Relaxed structures from a DFT study of interstitial Ni in HfO2 (Pca21)

They can include metastable forms and reference structures, such as a clean host or a free molecule. Learned potentials proposed many of the starting structures, and made any amorphous part.

A periodic cell (Hf32NiO64, charge +3, net moment 1 μB), relaxed in HSE06:
97
Lattice="10.4923 0 0 5.2462 -10.0601 0 5.2462 0 -10.1175" pbc="T T T"
Hf 10.643 -8.869 -10.068
Hf 16.313 -8.863 -10.083
Hf 18.578 -6.136 -10.108
Hf 13.256 -5.996 -10.11
Hf 10.673 -3.829 -10.114
Hf 13.381 -1.218 -10.093
Ni 13.716 -8.684 -9.888
O 12.414 -9.791 -9.054
O 14.834 -9.842 -8.983
O 20.042 -10.017 -8.817
O 11.888 -5.176 -8.828
O 17.161 -5.167 -8.839
O 9.281 -4.797 -8.838
O 14.528 -4.843 -8.848
O 12.172 -0.081 -8.828
O 13.782 -7.254 -8.422
O 8.613 -7.218 -8.367
O 6.038 -2.727 -8.43
O 16.552 -7.819 -8.295
O 11.218 -2.8 -8.339
O 13.841 -2.231 -8.283
O 8.586 -2.129 -8.328
O 11.18 -7.846 -8.22
Hf 10.285 -6.182 -7.563
Hf 15.582 -6.193 -7.596
Hf 7.706 -3.833 -7.581
Hf 10.335 -1.174 -7.564
Hf 18.263 -8.813 -7.457
Hf 12.908 -3.848 -7.537
Hf 5.023 -1.307 -7.433
Hf 12.897 -8.695 -7.279
O 6.404 -0.128 -6.392
O 9.027 -9.932 -6.259
O 14.285 -9.907 -6.347
O 6.434 -5.23 -6.319
O 11.679 -5.228 -6.295
O 9.041 -4.838 -6.301
O 14.328 -4.849 -6.322
O 11.657 -0.164 -6.32
O 14.87 -7.298 -5.931
O 9.683 -7.253 -5.815
O 12.35 -2.87 -5.776
O 7.063 -2.816 -5.847
O 9.738 -2.198 -5.825
O 7.09 -7.872 -5.725
O 4.46 -2.224 -5.705
O 12.288 -7.839 -5.584
Hf 15.85 -8.887 -5.068
Hf 8.009 -1.201 -5.069
Hf 10.562 -8.904 -5.003
Hf 8.015 -6.192 -5.022
Hf 13.274 -6.143 -5.012
Hf 5.404 -3.893 -5.025
Hf 10.61 -3.862 -5.036
Hf 13.21 -1.216 -5.011
O 9.208 -9.89 -3.763
O 14.48 -9.877 -3.812
O 11.844 -5.256 -3.77
O 6.628 -5.21 -3.778
O 9.256 -4.871 -3.777
O 14.487 -4.841 -3.79
O 6.602 -0.218 -3.838
O 11.829 -0.208 -3.812
O 5.926 -7.888 -3.254
O 13.843 -7.206 -3.28
O 11.187 -2.86 -3.268
O 8.567 -2.183 -3.3
O 11.145 -7.957 -3.166
O 8.568 -7.226 -3.24
O 5.947 -2.86 -3.24
O 3.303 -2.175 -3.212
Hf 7.643 -8.931 -2.622
Hf 12.969 -8.915 -2.594
Hf 5.063 -6.203 -2.51
Hf 10.316 -6.237 -2.53
Hf 12.915 -3.877 -2.547
Hf 7.698 -3.834 -2.53
Hf 5.073 -1.183 -2.529
Hf 10.307 -1.167 -2.527
O 8.964 -9.879 -1.267
O 6.477 -5.207 -1.258
O 9.121 -4.864 -1.275
O 3.849 -4.815 -1.27
O 1.163 -0.164 -1.26
O 6.524 -0.234 -1.279
O 14.328 -9.852 -1.244
O 11.69 -5.271 -1.244
O 12.545 -7.816 -0.815
O 12.399 -2.914 -0.767
O 9.795 -2.212 -0.776
O 7.221 -7.816 -0.72
O 4.62 -7.156 -0.698
O 7.199 -2.884 -0.704
O 4.554 -2.159 -0.736
O 9.715 -7.366 -0.573
Hf 10.677 -3.868 -0.014
Hf 2.806 -1.323 -0.024

A periodic cell (Hf32NiO64, charge +2, net moment 2 μB), relaxed in HSE06:
97
Lattice="10.4923 0 0 5.2462 -10.0601 0 5.2462 0 -10.1175" pbc="T T T"
Hf 10.65 -8.863 -10.08
Hf 16.225 -8.895 -10.089
Hf 18.561 -6.157 -10.111
Hf 10.665 -3.832 -10.114
Hf 8.068 -1.291 -10.101
Hf 13.363 -1.209 -10.104
Ni 13.693 -8.642 -9.883
O 12.272 -9.918 -8.979
O 14.809 -9.944 -8.935
O 14.522 -4.846 -8.852
O 19.958 -9.953 -8.808
O 11.892 -5.188 -8.839
O 17.15 -5.184 -8.841
O 9.278 -4.812 -8.844
O 12.125 -0.117 -8.836
O 13.778 -7.259 -8.406
O 6.019 -2.759 -8.392
O 16.522 -7.852 -8.303
O 8.595 -7.202 -8.342
O 11.223 -2.825 -8.335
O 8.595 -2.173 -8.309
O 13.845 -2.215 -8.291
O 11.176 -7.847 -8.241
Hf 10.295 -6.183 -7.566
Hf 15.577 -6.206 -7.603
Hf 7.701 -3.851 -7.576
Hf 12.924 -3.853 -7.552
Hf 10.356 -1.189 -7.559
Hf 18.262 -8.842 -7.504
Hf 5.036 -1.261 -7.477
Hf 12.886 -8.762 -7.329
O 9.044 -9.911 -6.264
O 14.296 -9.903 -6.333
O 6.434 -5.234 -6.323
O 11.691 -5.224 -6.303
O 9.052 -4.839 -6.302
O 14.329 -4.85 -6.324
O 11.681 -0.173 -6.321
O 6.407 -0.149 -6.347
O 14.917 -7.269 -5.896
O 7.119 -7.88 -5.751
O 9.721 -7.229 -5.796
O 12.367 -2.865 -5.782
O 7.099 -2.838 -5.816
O 9.754 -2.192 -5.786
O 4.485 -2.21 -5.744
O 12.317 -7.853 -5.625
Hf 15.869 -8.886 -5.078
Hf 8.021 -1.199 -5.054
Hf 10.58 -8.892 -4.997
Hf 8.021 -6.201 -5.031
Hf 13.28 -6.156 -5.019
Hf 5.407 -3.886 -5.038
Hf 10.628 -3.865 -5.033
Hf 13.232 -1.205 -5.022
O 9.223 -9.885 -3.76
O 14.496 -9.869 -3.804
O 6.637 -5.208 -3.786
O 11.865 -5.244 -3.772
O 9.262 -4.861 -3.777
O 14.504 -4.846 -3.79
O 6.618 -0.204 -3.818
O 11.848 -0.203 -3.81
O 5.927 -7.879 -3.292
O 13.834 -7.201 -3.266
O 11.192 -2.857 -3.257
O 5.949 -2.848 -3.255
O 8.569 -2.167 -3.27
O 11.162 -7.938 -3.177
O 8.575 -7.22 -3.249
O 3.315 -2.18 -3.234
Hf 7.639 -8.907 -2.6
Hf 12.971 -8.908 -2.574
Hf 5.07 -6.21 -2.509
Hf 10.313 -6.235 -2.512
Hf 12.925 -3.87 -2.536
Hf 7.693 -3.831 -2.537
Hf 5.07 -1.179 -2.527
Hf 10.321 -1.16 -2.524
O 8.999 -9.862 -1.253
O 6.459 -5.176 -1.269
O 3.84 -4.821 -1.267
O 9.106 -4.834 -1.277
O 1.179 -0.153 -1.267
O 6.519 -0.234 -1.278
O 14.336 -9.852 -1.245
O 11.695 -5.25 -1.247
O 7.121 -7.756 -0.808
O 12.509 -7.848 -0.781
O 9.81 -2.188 -0.751
O 4.574 -7.163 -0.705
O 1.916 -2.894 -0.748
O 7.194 -2.872 -0.708
O 4.555 -2.168 -0.746
O 9.747 -7.288 -0.62
Hf 7.999 -6.02 -0.023
Hf 10.677 -3.861 -0.006

A periodic cell (Hf32NiO64, charge +1, net moment 1 μB), relaxed in HSE06:
97
Lattice="10.4923 0 0 5.2462 -10.0601 0 5.2462 0 -10.1175" pbc="T T T"
O 14.518 -9.87 -8.86
O 11.914 -5.178 -8.879
O 17.14 -5.228 -8.87
O 9.267 -4.794 -8.888
O 14.521 -4.83 -8.872
O 6.661 -0.154 -8.853
O 11.867 -0.219 -8.874
O 19.816 -9.843 -8.843
O 11.281 -7.751 -8.432
O 16.386 -7.883 -8.349
O 8.543 -7.169 -8.294
O 13.822 -7.195 -8.32
O 5.96 -2.876 -8.328
O 11.197 -2.869 -8.314
O 8.554 -2.162 -8.302
O 13.832 -2.155 -8.32
Hf 12.976 -8.889 -7.579
Hf 17.99 -8.885 -7.589
Hf 15.553 -6.179 -7.599
Hf 10.354 -6.038 -7.635
Hf 7.691 -3.864 -7.598
Hf 12.963 -3.837 -7.597
Hf 5.102 -1.23 -7.565
Hf 10.3 -1.196 -7.598
Ni 9.929 -8.573 -7.378
O 9.031 -9.916 -6.333
O 14.325 -9.879 -6.323
O 6.475 -5.236 -6.342
O 11.726 -5.206 -6.336
O 9.108 -4.846 -6.345
O 14.339 -4.843 -6.338
O 6.493 -0.259 -6.283
O 11.657 -0.188 -6.328
O 9.84 -7.255 -5.851
O 7.135 -7.896 -5.787
O 12.438 -7.914 -5.774
O 15.039 -7.204 -5.797
O 7.176 -2.895 -5.78
O 12.416 -2.858 -5.791
O 4.548 -2.201 -5.785
O 9.791 -2.184 -5.786
Hf 8.056 -6.222 -5.088
Hf 13.306 -6.216 -5.063
Hf 5.433 -3.883 -5.06
Hf 10.68 -3.852 -5.05
Hf 8.055 -1.204 -5.06
Hf 10.746 -8.927 -4.962
Hf 15.88 -8.893 -5.036
Hf 13.289 -1.197 -5.046
O 9.307 -9.907 -3.792
O 14.536 -9.899 -3.785
O 6.677 -5.252 -3.816
O 11.914 -5.234 -3.808
O 9.289 -4.864 -3.821
O 14.538 -4.862 -3.806
O 6.693 -0.206 -3.766
O 11.917 -0.201 -3.81
O 8.616 -7.238 -3.319
O 13.845 -7.222 -3.269
O 5.963 -2.887 -3.253
O 11.216 -2.878 -3.257
O 3.343 -2.192 -3.256
O 8.596 -2.2 -3.254
O 5.961 -7.914 -3.241
O 11.237 -7.896 -3.226
Hf 7.724 -8.9 -2.559
Hf 12.981 -8.895 -2.502
Hf 5.091 -6.216 -2.536
Hf 10.331 -6.203 -2.539
Hf 7.714 -3.88 -2.548
Hf 12.964 -3.878 -2.532
Hf 5.093 -1.205 -2.519
Hf 10.334 -1.204 -2.534
O 9.092 -9.88 -1.275
O 14.359 -9.884 -1.257
O 6.478 -5.227 -1.28
O 11.723 -5.238 -1.281
O 3.858 -4.851 -1.279
O 9.098 -4.852 -1.285
O 1.241 -0.216 -1.286
O 6.477 -0.202 -1.269
O 7.182 -7.894 -0.772
O 9.781 -7.209 -0.752
O 12.414 -7.911 -0.707
O 4.537 -7.216 -0.741
O 1.93 -2.874 -0.727
O 7.176 -2.854 -0.741
O 4.543 -2.164 -0.717
O 9.798 -2.177 -0.723
Hf 5.46 -8.9 -0.08
Hf 10.638 -8.908 -0.04
Hf 8.047 -6.214 -0.01
Hf 13.289 -6.219 -0.008
Hf 10.676 -3.874 -0.024
Hf 5.437 -3.844 -0.034
Hf 2.79 -1.178 0
Hf 8.052 -1.188 -0.003

A periodic cell (Hf32NiO64), relaxed in HSE06:
97
Lattice="10.4923 0 0 5.2462 -10.0601 0 5.2462 0 -10.1175" pbc="T T T"
Hf 13.28 -6.233 -10.108
O 14.504 -9.878 -8.876
O 19.741 -9.925 -8.948
O 11.92 -5.185 -8.853
O 17.151 -5.241 -8.861
O 9.278 -4.843 -8.86
O 14.531 -4.847 -8.858
O 6.653 -0.185 -8.889
O 11.855 -0.226 -8.88
O 11.31 -7.743 -8.482
O 16.414 -7.894 -8.336
O 8.581 -7.202 -8.271
O 13.835 -7.214 -8.301
O 5.966 -2.877 -8.331
O 11.192 -2.871 -8.299
O 8.569 -2.177 -8.318
O 13.83 -2.175 -8.322
Hf 12.925 -8.909 -7.576
Hf 18.056 -8.898 -7.605
Hf 15.559 -6.196 -7.591
Hf 10.342 -6.107 -7.55
Hf 7.694 -3.867 -7.595
Hf 12.962 -3.842 -7.591
Hf 5.106 -1.201 -7.6
Hf 10.304 -1.184 -7.604
Ni 10.079 -8.651 -7.487
O 9.101 -9.851 -6.373
O 14.356 -9.862 -6.344
O 6.474 -5.235 -6.335
O 11.741 -5.208 -6.317
O 9.104 -4.807 -6.334
O 14.347 -4.835 -6.329
O 6.558 -0.33 -6.288
O 11.706 -0.202 -6.341
O 7.167 -7.904 -5.79
O 12.464 -7.908 -5.766
O 15.056 -7.187 -5.772
O 7.188 -2.911 -5.766
O 12.422 -2.857 -5.773
O 4.55 -2.176 -5.794
O 9.805 -2.168 -5.777
O 9.836 -7.077 -5.623
Hf 10.729 -8.883 -5.061
Hf 15.899 -8.895 -5.062
Hf 8.05 -6.204 -5.056
Hf 13.309 -6.2 -5.053
Hf 5.435 -3.866 -5.062
Hf 8.06 -1.195 -5.064
Hf 13.304 -1.179 -5.067
Hf 10.674 -3.856 -5.047
O 9.288 -9.875 -3.828
O 14.527 -9.886 -3.816
O 6.649 -5.232 -3.791
O 11.909 -5.225 -3.798
O 9.268 -4.821 -3.79
O 14.53 -4.845 -3.796
O 6.67 -0.189 -3.791
O 11.905 -0.204 -3.826
O 5.944 -7.915 -3.253
O 13.83 -7.205 -3.258
O 5.955 -2.867 -3.256
O 3.328 -2.174 -3.265
O 11.214 -7.89 -3.227
O 8.557 -7.192 -3.237
O 11.206 -2.878 -3.249
O 8.573 -2.184 -3.237
Hf 7.711 -8.898 -2.566
Hf 5.084 -1.176 -2.551
Hf 10.319 -1.195 -2.553
Hf 12.95 -8.887 -2.532
Hf 5.083 -6.216 -2.532
Hf 10.313 -6.209 -2.544
Hf 7.7 -3.874 -2.526
Hf 12.955 -3.87 -2.528
O 9.092 -9.882 -1.294
O 14.346 -9.891 -1.311
O 6.457 -5.241 -1.258
O 11.711 -5.241 -1.275
O 3.843 -4.858 -1.266
O 9.078 -4.861 -1.26
O 1.235 -0.224 -1.304
O 6.468 -0.205 -1.28
O 7.176 -7.911 -0.775
O 12.419 -7.92 -0.7
O 4.529 -7.231 -0.745
O 9.786 -7.208 -0.729
O 1.927 -2.882 -0.725
O 7.163 -2.883 -0.721
O 4.547 -2.176 -0.736
O 9.79 -2.189 -0.741
Hf 5.441 -8.923 -0.088
Hf 10.64 -8.907 -0.033
Hf 13.296 -6.225 0.001
Hf 5.426 -3.86 -0.003
Hf 10.665 -3.878 -0.017
Hf 2.802 -1.187 -0.018
Hf 8.043 -1.187 -0.027

A periodic cell (Hf32NiO64, charge -1, net moment 1 μB), relaxed in HSE06:
97
Lattice="10.4923 0 0 5.2462 -10.0601 0 5.2462 0 -10.1175" pbc="T T T"
Hf 18.548 -6.23 -10.113
Hf 15.896 -3.885 -10.108
Hf 10.667 -3.845 -10.094
Hf 13.207 -6.303 -10.031
O 14.515 -9.907 -8.912
O 19.755 -9.878 -8.941
O 9.286 -4.868 -8.854
O 6.637 -0.189 -8.923
O 11.867 -0.219 -8.883
O 11.407 -7.578 -8.779
O 17.164 -5.25 -8.848
O 11.946 -5.104 -8.823
O 14.54 -4.859 -8.834
O 16.425 -7.901 -8.324
O 8.628 -7.245 -8.252
O 5.962 -2.88 -8.305
O 11.195 -2.844 -8.282
O 8.569 -2.19 -8.328
O 13.842 -2.153 -8.335
O 13.839 -7.211 -8.237
Ni 10.167 -8.547 -7.663
Hf 18.064 -8.92 -7.598
Hf 15.563 -6.205 -7.577
Hf 7.694 -3.867 -7.588
Hf 12.991 -3.812 -7.58
Hf 10.283 -1.163 -7.608
Hf 5.118 -1.145 -7.594
Hf 12.793 -8.877 -7.525
Hf 10.375 -6.115 -7.518
O 9.045 -9.902 -6.374
O 14.339 -9.863 -6.354
O 11.685 -0.199 -6.356
O 6.486 -5.243 -6.324
O 11.763 -5.218 -6.295
O 9.126 -4.801 -6.33
O 14.361 -4.827 -6.314
O 6.582 -0.412 -6.264
O 7.17 -7.915 -5.782
O 12.416 -2.872 -5.764
O 4.55 -2.187 -5.785
O 9.807 -2.166 -5.766
O 12.505 -7.925 -5.671
O 15.073 -7.164 -5.745
O 7.211 -2.949 -5.737
O 9.826 -7.056 -5.606
Hf 10.717 -8.881 -5.135
Hf 15.875 -8.902 -5.081
Hf 8.047 -6.202 -5.052
Hf 5.441 -3.862 -5.055
Hf 8.063 -1.201 -5.054
Hf 13.294 -1.194 -5.07
Hf 13.317 -6.185 -5.031
Hf 10.669 -3.864 -5.035
O 9.283 -9.886 -3.859
O 11.881 -0.221 -3.855
O 14.516 -9.89 -3.82
O 6.651 -5.24 -3.768
O 11.904 -5.222 -3.777
O 9.267 -4.825 -3.771
O 14.533 -4.84 -3.782
O 6.659 -0.187 -3.789
O 5.932 -7.93 -3.275
O 3.326 -2.171 -3.251
O 11.197 -7.889 -3.204
O 8.556 -7.194 -3.249
O 13.825 -7.192 -3.244
O 5.955 -2.873 -3.246
O 11.206 -2.881 -3.244
O 8.57 -2.195 -3.219
Hf 7.724 -8.919 -2.631
Hf 5.093 -1.165 -2.568
Hf 10.31 -1.202 -2.564
Hf 12.929 -8.877 -2.543
Hf 5.087 -6.222 -2.533
Hf 10.292 -6.222 -2.511
Hf 7.699 -3.89 -2.495
Hf 12.951 -3.87 -2.509
O 9.099 -9.881 -1.325
O 14.347 -9.9 -1.323
O 11.696 -5.24 -1.255
O 3.828 -4.864 -1.254
O 1.254 -0.245 -1.343
O 6.47 -0.203 -1.282
O 6.423 -5.238 -1.225
O 9.039 -4.886 -1.224
O 7.19 -7.922 -0.899
O 4.496 -7.248 -0.791
O 12.409 -7.917 -0.696
O 9.764 -7.212 -0.685
O 1.923 -2.891 -0.706
O 7.161 -2.868 -0.711
O 4.547 -2.174 -0.741
O 9.794 -2.192 -0.737
Hf 5.471 -8.913 -0.164
Hf 10.633 -8.915 -0.03
Hf 2.808 -1.178 -0.031
Hf 8.049 -1.177 -0.029

A periodic cell (Hf32NiO64, charge -2), relaxed in HSE06:
97
Lattice="10.4923 0 0 5.2462 -10.0601 0 5.2462 0 -10.1175" pbc="T T T"
Hf 18.549 -6.223 -10.114
Hf 15.884 -3.878 -10.095
Hf 10.67 -3.839 -10.078
Hf 13.188 -6.35 -9.984
O 14.527 -9.9 -8.915
O 19.773 -9.897 -8.943
O 11.581 -7.501 -8.884
O 9.29 -4.858 -8.859
O 6.653 -0.186 -8.93
O 11.902 -0.211 -8.868
O 17.169 -5.237 -8.847
O 11.967 -5.072 -8.824
O 14.554 -4.877 -8.826
O 13.852 -2.178 -8.358
O 16.468 -7.903 -8.31
O 8.607 -7.214 -8.294
O 5.959 -2.863 -8.297
O 11.2 -2.827 -8.276
O 8.571 -2.182 -8.326
O 13.89 -7.231 -8.2
Ni 10.116 -8.458 -7.852
Hf 15.594 -6.22 -7.576
Hf 7.698 -3.853 -7.595
Hf 13.005 -3.82 -7.578
Hf 5.089 -1.116 -7.575
Hf 10.292 -1.146 -7.606
Hf 12.754 -8.862 -7.544
Hf 18.166 -8.929 -7.538
Hf 10.388 -6.149 -7.507
O 14.31 -9.857 -6.364
O 6.5 -5.25 -6.315
O 11.779 -5.237 -6.291
O 9.128 -4.791 -6.332
O 14.365 -4.845 -6.311
O 6.559 -0.387 -6.281
O 11.66 -0.199 -6.34
O 3.719 -0.017 -6.297
O 12.401 -2.902 -5.772
O 4.542 -2.243 -5.773
O 9.806 -2.165 -5.759
O 7.209 -7.921 -5.75
O 12.464 -7.926 -5.687
O 15.079 -7.172 -5.736
O 7.209 -2.938 -5.743
O 9.838 -7.009 -5.554
Hf 10.637 -8.873 -5.212
Hf 15.874 -8.907 -5.088
Hf 8.051 -1.193 -5.064
Hf 8.052 -6.184 -5.036
Hf 13.313 -6.195 -5.037
Hf 5.445 -3.873 -5.05
Hf 10.659 -3.882 -5.046
Hf 13.254 -1.262 -5.016
O 9.273 -9.888 -3.854
O 14.501 -9.884 -3.832
O 6.654 -5.241 -3.752
O 11.899 -5.228 -3.775
O 9.261 -4.812 -3.757
O 14.528 -4.846 -3.782
O 6.638 -0.192 -3.808
O 11.857 -0.229 -3.846
O 5.922 -7.929 -3.287
O 11.208 -2.869 -3.26
O 11.174 -7.896 -3.209
O 8.551 -7.192 -3.243
O 13.816 -7.197 -3.248
O 5.949 -2.872 -3.241
O 3.328 -2.186 -3.209
O 8.559 -2.189 -3.22
Hf 7.723 -8.929 -2.647
Hf 12.904 -8.875 -2.564
Hf 5.095 -1.156 -2.567
Hf 10.296 -1.194 -2.564
Hf 5.086 -6.225 -2.529
Hf 10.278 -6.233 -2.5
Hf 7.695 -3.887 -2.474
Hf 12.935 -3.884 -2.498
O 9.101 -9.878 -1.325
O 14.341 -9.886 -1.332
O 11.679 -5.234 -1.251
O 3.817 -4.864 -1.26
O 1.261 -0.256 -1.343
O 6.473 -0.199 -1.278
O 6.406 -5.229 -1.217
O 9.033 -4.883 -1.217
O 7.203 -7.915 -0.961
O 4.504 -7.243 -0.791
O 9.794 -2.194 -0.751
O 12.411 -7.901 -0.72
O 9.765 -7.216 -0.662
O 1.923 -2.893 -0.699
O 7.162 -2.852 -0.711
O 4.557 -2.17 -0.732
Hf 5.505 -8.891 -0.163
Hf 10.665 -8.903 -0.001
Hf 2.816 -1.176 -0.035
Hf 8.055 -1.165 -0.028

A periodic cell (Hf32NiO64, charge +2), relaxed in HSE06:
97
Lattice="10.4923 0 0 5.2462 -10.0601 0 5.2462 0 -10.1175" pbc="T T T"
Hf 10.599 -8.898 -10.087
Hf 7.985 -1.273 -10.081
Ni 13.685 -8.648 -9.886
O 14.589 -9.85 -8.871
O 11.895 -5.199 -8.87
O 17.152 -5.224 -8.873
O 14.51 -4.888 -8.864
O 9.281 -4.832 -8.864
O 11.963 -0.169 -8.853
O 19.779 -9.892 -8.831
O 6.646 -0.23 -8.808
O 13.72 -7.368 -8.513
O 11.153 -7.922 -8.28
O 16.491 -7.878 -8.316
O 8.575 -7.206 -8.334
O 5.954 -2.882 -8.32
O 11.199 -2.841 -8.33
O 8.571 -2.18 -8.312
O 13.826 -2.202 -8.32
Hf 10.301 -6.218 -7.587
Hf 15.586 -6.215 -7.611
Hf 7.695 -3.877 -7.586
Hf 12.923 -3.852 -7.571
Hf 5.058 -1.213 -7.576
Hf 10.326 -1.185 -7.578
Hf 18.229 -8.888 -7.544
Hf 12.828 -8.932 -7.429
O 6.437 -5.256 -6.356
O 14.321 -4.874 -6.356
O 9.057 -9.905 -6.281
O 14.29 -9.92 -6.317
O 11.695 -5.237 -6.337
O 9.067 -4.866 -6.332
O 6.403 -0.21 -6.277
O 11.679 -0.194 -6.334
O 14.957 -7.263 -5.899
O 7.136 -7.908 -5.759
O 9.754 -7.231 -5.793
O 7.148 -2.892 -5.786
O 12.389 -2.88 -5.786
O 4.511 -2.206 -5.783
O 9.775 -2.197 -5.803
O 12.349 -7.895 -5.732
Hf 15.874 -8.901 -5.083
Hf 8.031 -6.22 -5.058
Hf 13.274 -6.197 -5.064
Hf 5.396 -3.885 -5.088
Hf 10.637 -3.879 -5.062
Hf 10.604 -8.901 -5.001
Hf 8.025 -1.22 -5.04
Hf 13.265 -1.216 -5.044
O 14.516 -9.884 -3.798
O 6.628 -5.225 -3.819
O 11.879 -5.241 -3.813
O 9.253 -4.854 -3.807
O 14.5 -4.847 -3.822
O 6.642 -0.211 -3.794
O 11.868 -0.215 -3.815
O 9.249 -9.89 -3.728
O 5.936 -7.888 -3.282
O 8.58 -7.216 -3.26
O 13.839 -7.212 -3.294
O 5.942 -2.857 -3.281
O 11.19 -2.871 -3.262
O 11.197 -7.915 -3.221
O 3.322 -2.177 -3.235
O 8.577 -2.172 -3.25
Hf 7.642 -8.899 -2.621
Hf 12.977 -8.913 -2.579
Hf 7.689 -3.853 -2.575
Hf 12.926 -3.882 -2.562
Hf 5.066 -6.199 -2.548
Hf 10.333 -6.217 -2.536
Hf 5.089 -1.222 -2.529
Hf 10.325 -1.181 -2.519
O 14.317 -9.874 -1.258
O 6.472 -5.197 -1.296
O 11.733 -5.228 -1.283
O 3.86 -4.815 -1.286
O 9.111 -4.774 -1.301
O 6.474 -0.2 -1.283
O 1.183 -0.141 -1.258
O 8.953 -9.765 -1.159
O 12.509 -7.87 -0.765
O 7.176 -7.795 -0.765
O 4.585 -7.185 -0.731
O 9.854 -7.146 -0.701
O 1.902 -2.885 -0.749
O 7.153 -2.862 -0.748
O 9.81 -2.163 -0.705
O 4.524 -2.129 -0.721
Hf 8.025 -6.016 -0.062
Hf 10.92 -8.838 -0.007
Hf 13.324 -6.161 -0.007
Hf 10.671 -3.872 -0.009
Hf 5.41 -3.833 -0.012
Hf 8.058 -1.206 -0.001

A periodic cell (Hf32NiO64, charge +4), relaxed in DD-RSH-CAM:
97
Lattice="10.4923 0 0 5.2462 -10.0601 0 5.2462 0 -10.1175" pbc="T T T"
Hf 10.662 -8.858 -10.052
Hf 18.592 -6.126 -10.103
Hf 13.221 -5.986 -10.115
Hf 10.672 -3.805 -10.103
Hf 13.416 -1.23 -10.074
Hf 16.425 -8.852 -10.024
Ni 13.798 -8.667 -9.915
O 12.532 -9.7 -9.103
O 14.913 -9.822 -9.003
O 11.899 -5.154 -8.821
O 17.183 -5.149 -8.833
O 14.536 -4.918 -8.843
O 9.296 -4.798 -8.83
O 12.301 -0.014 -8.808
O 14.923 -0.038 -8.836
O 13.773 -7.399 -8.585
O 8.643 -7.243 -8.409
O 11.238 -2.765 -8.356
O 6.059 -2.72 -8.447
O 16.597 -7.777 -8.272
O 13.878 -2.276 -8.298
O 8.594 -2.122 -8.339
O 11.205 -7.834 -8.218
Hf 10.277 -6.196 -7.557
Hf 15.615 -6.179 -7.575
Hf 7.716 -3.824 -7.574
Hf 12.903 -3.842 -7.519
Hf 10.327 -1.178 -7.539
Hf 18.284 -8.752 -7.37
Hf 5.034 -1.344 -7.4
Hf 12.909 -8.672 -7.226
O 6.395 -0.103 -6.409
O 14.259 -9.947 -6.346
O 6.417 -5.217 -6.311
O 11.656 -5.217 -6.29
O 9.022 -4.861 -6.291
O 14.315 -4.873 -6.314
O 11.627 -0.128 -6.319
O 9.009 -9.966 -6.233
O 14.734 -7.378 -6.066
O 9.59 -7.319 -5.877
O 7.019 -2.796 -5.876
O 12.323 -2.852 -5.793
O 9.706 -2.225 -5.849
O 17.499 -7.823 -5.707
O 4.425 -2.249 -5.682
O 12.215 -7.805 -5.586
Hf 15.807 -8.887 -5.066
Hf 7.993 -1.217 -5.062
Hf 10.538 -8.909 -4.987
Hf 8.003 -6.183 -4.997
Hf 13.248 -6.141 -5.001
Hf 5.388 -3.895 -5.012
Hf 10.598 -3.855 -5.029
Hf 13.192 -1.231 -4.978
O 14.465 -9.892 -3.811
O 6.628 -5.19 -3.767
O 11.841 -5.245 -3.764
O 9.264 -4.883 -3.774
O 14.476 -4.847 -3.787
O 6.595 -0.213 -3.844
O 11.81 -0.186 -3.817
O 9.205 -9.901 -3.706
O 5.925 -7.869 -3.264
O 8.584 -7.233 -3.255
O 13.868 -7.228 -3.329
O 11.204 -2.838 -3.294
O 8.576 -2.205 -3.324
O 11.153 -7.946 -3.188
O 5.962 -2.848 -3.25
O 3.312 -2.174 -3.194
Hf 7.617 -8.91 -2.629
Hf 12.969 -8.914 -2.593
Hf 5.056 -6.197 -2.503
Hf 10.336 -6.236 -2.54
Hf 12.908 -3.869 -2.536
Hf 7.711 -3.833 -2.513
Hf 5.105 -1.206 -2.526
Hf 10.3 -1.165 -2.518
O 6.464 -5.19 -1.251
O 9.115 -4.905 -1.273
O 3.845 -4.812 -1.266
O 1.138 -0.155 -1.26
O 6.511 -0.213 -1.272
O 14.316 -9.865 -1.24
O 8.87 -9.8 -1.172
O 11.676 -5.259 -1.238
O 12.552 -7.77 -0.86
O 12.377 -2.914 -0.773
O 9.778 -2.25 -0.807
O 7.271 -7.824 -0.718
O 4.634 -7.158 -0.713
O 7.186 -2.868 -0.715
O 4.529 -2.134 -0.743
O 9.733 -7.453 -0.555
Hf 10.672 -3.875 0.001
Hf 2.781 -1.339 -0.011
